Relaxed structures: Mn4GaAl5

Films of Mn4GaAl5 with (100) faces were cut to different thicknesses. Each has the bulk's composition, and bare surfaces. Indices refer to the conventional cell of the ordered crystal (C2/m). The in-plane lattice was held at the bulk's, and all atoms relaxed.

Mn4GaAl5 (C2/m), spin-polarized, relaxed in PBEsol:
{"group": "C2/m", "cell": {"a": 13.273, "b": 3.929, "c": 6.099, "beta": 117.21}, "sites": [["Al", "2c", 0, 0, 0.5], ["Al", "4i", 0.1672, 0.5, 0.6347], ["Al", "4i", 0.1693, 0.5, 0.2046], ["Ga", "2a", 0, 0, 0], ["Mn", "4i", 0.0186, 0.5, 0.7709], ["Mn", "4i", 0.1753, 0, 0.9257]]}

The (100) surface of Mn4GaAl5 (C2/m), 5.9 Å film, spin-polarized, relaxed in r2SCAN:
10
Lattice="4.0277 0 0 0 6.2222 0 0 0 17.1376" pbc="T T F"
Mn 2.014 1.556 6.352
Al 0 3.402 6.469
Al 0 5.931 6.54
Mn 0 1.573 8.219
Ga 2.014 3.094 8.569
Al 2.014 6.205 8.569
Mn 0 4.616 8.919
Al 0 0.257 10.598
Al 0 2.787 10.669
Mn 2.014 4.632 10.786

The (100) surface of Mn4GaAl5 (C2/m), 5.9 Å film, spin-polarized, relaxed in PBEsol:
10
Lattice="3.9288 0 0 0 6.0989 0 0 0 17.1376" pbc="T T F"
Al 0 3.309 6.518
Mn 1.964 1.504 6.566
Al 0 5.815 6.582
Mn 0 1.537 8.181
Ga 1.964 3.033 8.569
Al 1.964 6.082 8.569
Mn 0 4.53 8.957
Al 0 0.251 10.555
Al 0 2.757 10.62
Mn 1.964 4.562 10.572

The (100) surface of Mn4GaAl5 (C2/m), 11.8 Å film, spin-polarized, relaxed in r2SCAN:
20
Lattice="4.0277 0 0 0 6.2222 0 0 0 23.04" pbc="T T F"
Mn 2.014 1.534 6.273
Al 0 3.378 6.4
Al 0 5.93 6.453
Mn 0 1.557 8.273
Ga 2.014 3.155 8.411
Al 2.014 6.121 8.426
Mn 0 4.605 8.789
Al 0 0.191 10.527
Al 0 2.83 10.589
Mn 2.014 4.638 10.623
Mn 0 4.645 12.418
Al 2.014 0.231 12.451
Al 2.014 2.87 12.513
Mn 2.014 4.678 14.251
Al 0 3.162 14.614
Ga 0 6.128 14.629
Mn 2.014 1.503 14.767
Al 2.014 3.353 16.587
Al 2.014 5.905 16.64
Mn 0 1.526 16.767

The (100) surface of Mn4GaAl5 (C2/m), 11.8 Å film, spin-polarized, relaxed in PBEsol:
20
Lattice="3.9288 0 0 0 6.0989 0 0 0 23.04" pbc="T T F"
Mn 1.964 1.514 6.586
Al 0 3.287 6.555
Al 0 5.842 6.588
Mn 0 1.52 8.283
Ga 1.964 3.06 8.581
Al 1.964 6.054 8.578
Mn 0 4.539 8.861
Al 0 0.192 10.546
Al 0 2.793 10.569
Mn 1.964 4.552 10.656
Mn 0 4.547 12.384
Al 1.964 0.208 12.471
Al 1.964 2.808 12.494
Mn 1.964 4.56 14.179
Al 0 3.045 14.462
Ga 0 6.039 14.459
Mn 1.964 1.481 14.757
Mn 0 1.486 16.454
Al 1.964 3.257 16.452
Al 1.964 5.813 16.485

The (100) surface of Mn4GaAl5 (C2/m), 17.7 Å film, spin-polarized, relaxed in r2SCAN:
30
Lattice="4.0277 0 0 0 6.2222 0 0 0 28.9424" pbc="T T F"
Mn 2.014 1.532 6.215
Al 0 3.375 6.34
Al 0 5.926 6.394
Mn 0 1.551 8.217
Ga 2.014 3.155 8.34
Al 2.014 6.113 8.361
Mn 0 4.601 8.732
Al 0 0.184 10.472
Al 0 2.827 10.528
Mn 2.014 4.631 10.556
Al 2.014 0.212 12.395
Al 2.014 2.866 12.445
Mn 0 4.635 12.367
Mn 2.014 4.661 14.27
Al 0 3.078 14.471
Ga 0 6.189 14.471
Mn 2.014 1.494 14.672
Al 2.014 3.289 16.497
Al 2.014 5.943 16.548
Mn 0 1.52 16.575
Mn 2.014 1.524 18.387
Al 0 3.328 18.415
Al 0 5.971 18.471
Mn 0 1.554 20.211
Al 2.014 0.043 20.582
Ga 2.014 3 20.602
Mn 0 4.604 20.725
Al 0 0.229 22.548
Al 0 2.78 22.603
Mn 2.014 4.624 22.728

The (100) surface of Mn4GaAl5 (C2/m), 17.7 Å film, spin-polarized, relaxed in PBEsol:
30
Lattice="3.9288 0 0 0 6.0989 0 0 0 28.9424" pbc="T T F"
Mn 1.964 1.514 6.594
Al 0 3.283 6.555
Al 0 5.842 6.592
Mn 0 1.518 8.284
Ga 1.964 3.053 8.594
Al 1.964 6.06 8.591
Mn 0 4.539 8.85
Al 0 0.184 10.549
Al 0 2.8 10.572
Mn 1.964 4.551 10.657
Mn 0 4.549 12.403
Al 1.964 0.197 12.475
Al 1.964 2.816 12.499
Mn 1.964 4.555 14.241
Al 0 3.017 14.471
Ga 0 6.066 14.471
Mn 1.964 1.478 14.701
Al 1.964 3.217 16.443
Mn 0 1.484 16.54
Al 1.964 5.836 16.467
Mn 1.964 1.483 18.285
Al 0 3.233 18.371
Al 0 5.849 18.394
Mn 0 1.494 20.093
Ga 1.964 2.98 20.348
Al 1.964 6.072 20.352
Mn 0 4.515 20.658
Mn 1.964 4.52 22.348
Al 0 0.192 22.351
Al 0 2.75 22.387
